Relaxed structures: ZnMnO3

In ZnMnO3, every Mn atom was replaced by Ti, Cr, Sn or Re. Each began in the structure of ZnMnO3, and the atoms and the lattice relaxed within its symmetry.

ZnMnO3 (R-3), spin-polarized, relaxed in r2SCAN (our DFT code):
{"group": "R-3", "cell": {"a": 4.947, "c": 13.756}, "sites": [["Mn", "6c", 0, 0, 0.3409], ["O", "18f", 0.0147, 0.3744, 0.9231], ["Zn", "6c", 0, 0, 0.1342]]}

ZnMnO3 (R-3), spin-polarized, relaxed in GAM (VASP):
{"group": "R-3", "cell": {"a": 5.081, "c": 14.102}, "sites": [["Mn", "6c", 0, 0, 0.3414], ["O", "18f", 0.016, 0.376, 0.9234], ["Zn", "6c", 0, 0, 0.1325]]}

ZnMnO3 (R-3), spin-polarized, relaxed in r2SCAN+rVV10 (our DFT code):
{"group": "R-3", "cell": {"a": 4.937, "c": 13.693}, "sites": [["Mn", "6c", 0, 0, 0.3411], ["O", "18f", 0.0147, 0.3744, 0.9228], ["Zn", "6c", 0, 0, 0.1344]]}

ZnTiO3 (R-3), relaxed in GAM (VASP):
{"group": "R-3", "cell": {"a": 5.152, "c": 14.268}, "sites": [["O", "18f", 0.0123, 0.6422, 0.9217], ["Ti", "6c", 0, 0, 0.3564], ["Zn", "6c", 0, 0, 0.1385]]}

ZnCrO3 (R-3), spin-polarized, unstable to distortion according to a learned potential, relaxed in PBEsol (our DFT code):
{"group": "R-3", "cell": {"a": 4.961, "c": 13.689}, "sites": [["Cr", "6c", 0, 0, 0.3428], ["O", "18f", 0.0137, 0.3736, 0.9227], ["Zn", "6c", 0, 0, 0.1351]]}

ZnCrO3 (R-3), spin-polarized, unstable to distortion according to a learned potential, relaxed in GAM (VASP):
{"group": "R-3", "cell": {"a": 5.093, "c": 14.088}, "sites": [["Cr", "6c", 0, 0, 0.3425], ["O", "18f", 0.0139, 0.6392, 0.9236], ["Zn", "6c", 0, 0, 0.1332]]}

ZnCrO3 (R-3), spin-polarized, unstable to distortion according to a learned potential, relaxed in r2SCAN+rVV10 (our DFT code):
{"group": "R-3", "cell": {"a": 4.97, "c": 13.632}, "sites": [["Cr", "6c", 0, 0, 0.3433], ["O", "18f", 0.0149, 0.3741, 0.922], ["Zn", "6c", 0, 0, 0.1356]]}

ZnCrO3 (R-3), spin-polarized, unstable to distortion according to a learned potential, relaxed in HSE06 (our DFT code):
{"group": "R-3", "cell": {"a": 4.984, "c": 13.73}, "sites": [["Cr", "6c", 0, 0, 0.3419], ["O", "18f", 0.0156, 0.379, 0.9232], ["Zn", "6c", 0, 0, 0.1352]]}

ZnSnO3 (R-3), relaxed in GAM (VASP):
{"group": "R-3", "cell": {"a": 5.402, "c": 14.475}, "sites": [["O", "18f", 0.0099, 0.3081, 0.2531], ["Sn", "6c", 0, 0, 0.349], ["Zn", "6c", 0, 0, 0.133]]}

ZnReO3 (R-3), unstable to distortion according to a learned potential, relaxed in PBEsol (our DFT code):
{"group": "R-3", "cell": {"a": 4.736, "c": 15.857}, "sites": [["O", "18f", 0.0004, 0.3222, 0.7473], ["Re", "6c", 0, 0, 0.3376], ["Zn", "6c", 0, 0, 0.1514]]}

ZnReO3 (R-3), unstable to distortion according to a learned potential, relaxed in GAM (VASP):
{"group": "R-3", "cell": {"a": 4.845, "c": 16.026}, "sites": [["O", "18f", 0.0027, 0.3216, 0.2538], ["Re", "6c", 0, 0, 0.338], ["Zn", "6c", 0, 0, 0.1487]]}

ZnReO3 (R-3), unstable to distortion according to a learned potential, relaxed in r2SCAN+rVV10 (our DFT code):
{"group": "R-3", "cell": {"a": 4.731, "c": 15.801}, "sites": [["O", "18f", 0.0012, 0.6781, 0.7479], ["Re", "6c", 0, 0, 0.3377], ["Zn", "6c", 0, 0, 0.1521]]}

ZnReO3 (R-3), unstable to distortion according to a learned potential, relaxed in HSE06 (our DFT code):
{"group": "R-3", "cell": {"a": 4.73, "c": 15.862}, "sites": [["O", "18f", 0.0013, 0.3227, 0.7468], ["Re", "6c", 0, 0, 0.3374], ["Zn", "6c", 0, 0, 0.1514]]}

ZnReO3 (R-3), held on the lattice of ZnMnO3, relaxed in r2SCAN (our DFT code):
{"group": "R-3", "cell": {"a": 4.948, "c": 13.756}, "sites": [["O", "18f", 0.0002, 0.3239, 0.7508], ["Re", "6c", 0, 0, 0.341], ["Zn", "6c", 0, 0, 0.1467]]}

ZnReO3 (R-3), held on the lattice of ZnMnO3, relaxed in PBEsol (our DFT code):
{"group": "R-3", "cell": {"a": 4.936, "c": 13.704}, "sites": [["O", "18f", 0.0006, 0.3253, 0.2491], ["Re", "6c", 0, 0, 0.3404], ["Zn", "6c", 0, 0, 0.1466]]}

ZnReO3 (R-3), held on the lattice of ZnMnO3, relaxed in GAM (VASP):
{"group": "R-3", "cell": {"a": 5.081, "c": 14.105}, "sites": [["O", "18f", 0.0039, 0.3251, 0.2515], ["Re", "6c", 0, 0, 0.3421], ["Zn", "6c", 0, 0, 0.1454]]}

ZnReO3 (R-3), held on the lattice of ZnMnO3, relaxed in r2SCAN+rVV10 (our DFT code):
{"group": "R-3", "cell": {"a": 4.937, "c": 13.694}, "sites": [["O", "18f", 0.0003, 0.3243, 0.7511], ["Re", "6c", 0, 0, 0.3411], ["Zn", "6c", 0, 0, 0.1469]]}

ZnReO3 (R-3), held on the lattice of ZnMnO3, relaxed in HSE06 (our DFT code):
{"group": "R-3", "cell": {"a": 4.943, "c": 13.824}, "sites": [["O", "18f", 0.0002, 0.6765, 0.25], ["Re", "6c", 0, 0, 0.3405], ["Zn", "6c", 0, 0, 0.1464]]}
